Relaxed structures: MgZn5O6

The amount of Ga in MgZn5O6 was varied, by putting it in place of one Zn atom (site 4 of 5) in cells of 36 and 12 atoms. In each cell the atoms and the lattice relaxed.

Ga substituting for Zn (site 4 of 5) in MgZn5O6 (P3m1), 6.67% Ga, relaxed in PBEsol (VASP):
{"group": "P31m", "cell": {"a": 5.632, "c": 15.646}, "sites": [["Ga", "1a", 0, 0, 0.834], ["Mg", "1a", 0, 0, 0.1672], ["Mg", "2b", "1/3", "2/3", 0.1658], ["O", "1a", 0, 0, 0.2931], ["O", "1a", 0, 0, 0.6269], ["O", "1a", 0, 0, 0.9545], ["O", "2b", "1/3", "2/3", 0.292], ["O", "2b", "1/3", "2/3", 0.629], ["O", "2b", "1/3", "2/3", 0.9597], ["O", "3c", 0, 0.6658, 0.4611], ["O", "3c", 0, 0.6682, 0.127], ["O", "3c", 0, 0.6823, 0.7952], ["Zn", "1a", 0, 0, 0.4981], ["Zn", "2b", "1/3", "2/3", 0.4995], ["Zn", "2b", "1/3", "2/3", 0.834], ["Zn", "3c", 0, 0.6639, 0.0021], ["Zn", "3c", 0, 0.6658, 0.3339], ["Zn", "3c", 0, 0.6679, 0.6634]]}

Ga substituting for Zn (site 4 of 5) in MgZn5O6 (P3m1), 20% Ga, relaxed in PBEsol (VASP):
12
Lattice="3.2705 0 0 -1.6353 2.8323 0 0 0 15.7197" pbc="T T T"
Zn 1.635 0.944 0.067
O 1.635 0.944 2.012
Mg 0 0 2.635
O 0 0 4.603
Zn 1.635 0.944 5.246
O 1.635 0.944 7.238
Zn 0 0 7.813
O 0 0 9.846
Zn 1.635 0.944 10.371
O 1.635 0.944 12.523
Ga 0 0 13.138
O 0 0 15.063
